Orthorhombic GaVO4 from first principles

This crystal was built from GaNbO4 (Pnc2) by replacing Nb by V.

How was it computed?
We optimised the atoms and lattice with plane-wave r2SCAN in VASP, keeping the symmetry. We then ran the hybrid HSE06 (VASP) on the result. For comparison we relaxed it with PBEsol (VASP) and the machine-learned potential PET-OMat-S.

Computing times, on virtual CPUs of a shared Intel Xeon server
Method | k-points | One run
r2SCAN (VASP) | 5×5×4 | 3.8 min on 1 CPU
PBEsol (VASP) | 5×5×4 | 2.3 min on 1 CPU
mBEEF (VASP) | 5×5×4 | 4.3 min on 1 CPU
HSE06 (VASP) | 3×3×3 | 3 min on 12 CPUs
DD-r2SCANH (VASP) | 3×3×3 | 4.3 min on 8 CPUs
PET-OMat-S | n/a | under 1 s on 1 CPU
One run is the wall time to compute the 12-atom cell from scratch, at fixed geometry with those k-points, plus any analysis of its bands, orbitals and charges, which differs between methods. One run of DD-r2SCANH (VASP) leaves out the run for its permittivity.

Where are the atoms?
The crystal is orthorhombic (Pnc2). Its primitive cell in extended XYZ format, in Å:
12
Lattice="4.7819 0 0 0 4.4143 0 0 0 5.5715" pbc="T T T"
O 0.889 0.964 1.584
O 3.893 3.45 1.584
O 3.893 3.172 4.37
O 0.889 1.243 4.37
O 1.626 3.28 3.059
O 3.156 1.135 3.059
O 3.156 1.073 0.273
O 1.626 3.342 0.273
Ga 0 0 0.042
Ga 0 2.207 2.828
V 2.391 0 2.01
V 2.391 2.207 4.796

V has 6 O at 1.72 to 2.18 Å; Ga has 6 O at 1.96 to 2.02 Å.

What is known of its stability?
At 0 K, PBEsol finds no imaginary vibration at the zone centre.

What does the calculation predict?
Property | Method and value
Band gap (eV) | r2SCAN gives 2.27, HSE06 gives 3.38, PBEsol gives 1.97
Formation energy (eV/atom) | r2SCAN gives −2.323, PBEsol gives −2.173
Volume per atom (Å³) | r2SCAN gives 9.80, PBEsol gives 9.77, PET-OMat-S gives 10.21
Mean static permittivity | PBEsol gives 28.4
Bulk modulus (GPa) | r2SCAN gives 202, PBEsol gives 192, PET-OMat-S gives 175
Long-wavelength refractive index | PBEsol gives 2.66

In r2SCAN the gap is nearly direct; the valence edge is mainly O p; the conduction edge is mainly V d.